Relaxed structures: TiMnCoSn

One point defect at a time was put into TiMnCoSn: Mn-on-Ti antisite; Mn-on-Co antisite. The perfect cell has 32 atoms. Its lattice was held, and the atoms relaxed.

A neutral Mn-on-Ti antisite in TiMnCoSn (F-43m), 32-atom cell, spin-polarized, relaxed in r2SCAN:
{"group": "F-43m", "cell": {"a": 12.046}, "sites": [["Co", "16e", 0.1242, 0.1242, 0.8758], ["Co", "16e", 0.1259, 0.1259, 0.3741], ["Mn", "4a", 0, 0, 0], ["Mn", "16e", 0.1252, 0.1252, 0.6252], ["Mn", "16e", 0.1252, 0.1252, 0.1252], ["Sn", "4c", 0.25, 0.25, 0.25], ["Sn", "4d", 0.25, 0.25, 0.75], ["Sn", "24f", 0, 0, 0.2512], ["Ti", "4b", 0, 0, 0.5], ["Ti", "24g", 0.0017, 0.25, 0.75]]}

A neutral Mn-on-Ti antisite in TiMnCoSn (F-43m), 32-atom cell, spin-polarized, relaxed in PBEsol:
{"group": "F-43m", "cell": {"a": 11.982}, "sites": [["Co", "16e", 0.1251, 0.1251, 0.8749], ["Co", "16e", 0.1253, 0.1253, 0.3747], ["Mn", "4a", 0, 0, 0], ["Mn", "16e", 0.1225, 0.1225, 0.1225], ["Mn", "16e", 0.1246, 0.1246, 0.6246], ["Sn", "4c", 0.25, 0.25, 0.25], ["Sn", "4d", 0.25, 0.25, 0.75], ["Sn", "24f", 0, 0, 0.2497], ["Ti", "4b", 0, 0, 0.5], ["Ti", "24g", 0.0004, 0.25, 0.75]]}

A neutral Mn-on-Ti antisite in TiMnCoSn (F-43m), 32-atom cell, spin-polarized, relaxed in r2SCAN+rVV10 (doubtful):
{"group": "F-43m", "cell": {"a": 12.011}, "sites": [["Co", "16e", 0.1244, 0.1244, 0.8756], ["Co", "16e", 0.1261, 0.1261, 0.3739], ["Mn", "4a", 0, 0, 0], ["Mn", "16e", 0.1247, 0.1247, 0.6247], ["Mn", "16e", 0.1248, 0.1248, 0.1248], ["Sn", "4c", 0.25, 0.25, 0.25], ["Sn", "4d", 0.25, 0.25, 0.75], ["Sn", "24f", 0, 0, 0.2544], ["Ti", "4b", 0, 0, 0.5], ["Ti", "24g", 0.0073, 0.25, 0.75]]}

A neutral Mn-on-Co antisite in TiMnCoSn (F-43m), 32-atom cell, spin-polarized, relaxed in r2SCAN:
{"group": "F-43m", "cell": {"a": 12.046}, "sites": [["Co", "4b", 0, 0, 0.5], ["Co", "24g", 0.0003, 0.25, 0.75], ["Mn", "4a", 0, 0, 0], ["Mn", "4c", 0.25, 0.25, 0.25], ["Mn", "4d", 0.25, 0.25, 0.75], ["Mn", "24f", 0, 0, 0.2465], ["Sn", "16e", 0.1234, 0.1234, 0.3766], ["Sn", "16e", 0.1275, 0.1275, 0.8725], ["Ti", "16e", 0.1254, 0.1254, 0.1254], ["Ti", "16e", 0.1277, 0.1277, 0.6277]]}

A neutral Mn-on-Co antisite in TiMnCoSn (F-43m), 32-atom cell, spin-polarized, relaxed in PBEsol:
{"group": "F-43m", "cell": {"a": 11.982}, "sites": [["Co", "4b", 0, 0, 0.5], ["Co", "24g", 0, 0.25, 0.75], ["Mn", "4a", 0, 0, 0], ["Mn", "4c", 0.25, 0.25, 0.25], ["Mn", "4d", 0.25, 0.25, 0.75], ["Mn", "24f", 0, 0, 0.25], ["Sn", "16e", 0.1252, 0.1252, 0.3748], ["Sn", "16e", 0.1254, 0.1254, 0.8746], ["Ti", "16e", 0.1239, 0.1239, 0.1239], ["Ti", "16e", 0.1249, 0.1249, 0.6249]]}

A neutral Mn-on-Co antisite in TiMnCoSn (F-43m), 32-atom cell, spin-polarized, relaxed in r2SCAN+rVV10:
{"group": "F-43m", "cell": {"a": 12.011}, "sites": [["Co", "4b", 0, 0, 0.5], ["Co", "24g", 0.0006, 0.25, 0.75], ["Mn", "4a", 0, 0, 0], ["Mn", "4c", 0.25, 0.25, 0.25], ["Mn", "4d", 0.25, 0.25, 0.75], ["Mn", "24f", 0, 0, 0.2465], ["Sn", "16e", 0.1235, 0.1235, 0.3765], ["Sn", "16e", 0.1274, 0.1274, 0.8726], ["Ti", "16e", 0.1251, 0.1251, 0.1251], ["Ti", "16e", 0.1277, 0.1277, 0.6277]]}
